Computed properties of ScTiIr2 (Cmmm)

ScTiIr2 was derived from ScHfIr2 (Cmmm) by replacing Hf by Ti.

We optimised the atoms and lattice with plane-wave r2SCAN in our DFT code, keeping the symmetry. For comparison we relaxed it with PBEsol (our DFT code).

Computing times, on virtual CPUs of a shared AMD EPYC server
Method | k-points | One run
r2SCAN (our DFT code) | 8×8×11 | 28 s on 1 CPU
PBEsol (our DFT code) | 8×8×11 | 27 s on 1 CPU
r2SCAN+SOC (VASP) | 8×8×11 | not given
mBEEF (VASP) | 8×8×11 | not given
HSE06 (our DFT code) | 7×7×9 | 49 s on 2 CPUs
PBEsol+DMFT (w2dynamics) | 16×10×10 | not given
One run is the wall time to compute the 4-atom cell from scratch, at fixed geometry with those k-points, plus any analysis of its bands, orbitals and charges, which differs between methods. DMFT's k-points and times are for primitive cells, which can have fewer atoms, and one run covers its bands and all the iterations of its loop.

The plasma energy is the unscreened one, from the bands' slopes on the Fermi surface, which was sampled on a fine grid of its own, and not on the k-mesh. It is not the plasmon's energy, which is shifted by transitions between bands. Among metals that have been measured, Drude fits to optical data mostly come within 10% of such values for simple and noble metals. They are up to about 40% lower for transition metals and their compounds, and lower still for strongly correlated ones. The mean over directions is a root mean square. Spin-orbit coupling can matter with Ir: in tests on metals with 5d elements, it lowered the plasma energy by 5% typically and 17% at most. The resistivity is only the part that phonons cause in a perfect, ordered crystal, by the Boltzmann equation with harmonic phonons and no thermal expansion. In tests, half of 74 compounds measured 1.1 to 2 times r2SCAN's value, or 1.2 to 2.1 times PBEsol's, in part from their defects. A quarter measured more, carbides often several times as much, and a few about a third less than was computed. Spin-orbit coupling is left out, and can matter with Ir: in tests with Ta, W, Re, Ir and Pt, leaving it out put the resistivity 4 to 36% low. The mean over directions is the inverse of the mean conductivity, and is near a polycrystal's value.

The crystal is orthorhombic (Cmmm). Its primitive cell in JSON:
{"lattice_angstrom": [[3.0476, -3.3903, 0.0], [3.0476, 3.3903, 0.0], [0.0, 0.0, 3.0375]], "species": ["Sc", "Ti", "Ir", "Ir"], "fractional": [[0.0, 0.0, 0.0], [0.5, 0.5, 0.0], [0.0, 0.5, 0.5], [0.5, 0.0, 0.5]]}

At 0 K, PBEsol finds no imaginary vibration in a supercell of 144 atoms, though the machine-learned potential MACE-MPA-0 finds a vibration that is very soft or unstable.

Property | Method and value
Formation energy (eV/atom) | r2SCAN gives −0.999, PBEsol gives −0.889
Volume per atom (Å³) | r2SCAN gives 15.69, PBEsol gives 15.38
Resistivity from phonons at 300 K (mean over directions), in μΩ cm | PBEsol gives 21.0
Drude plasma energy (mean over directions), in eV | r2SCAN gives 5.02, PBEsol gives 5.20

It has no band gap in r2SCAN, and the states at the Fermi level are mainly Ti d and Ir d. It has none in HSE06 either. Dynamical mean-field theory (PBEsol+DMFT in w2dynamics; U = 3.7 eV and J = 0.57 eV on Ti d) describes the paramagnet at 600 K. Such results depend on U and J. The paramagnet is a Fermi liquid. It has a mass enhancement of 1.1 and no large unscreened d moment.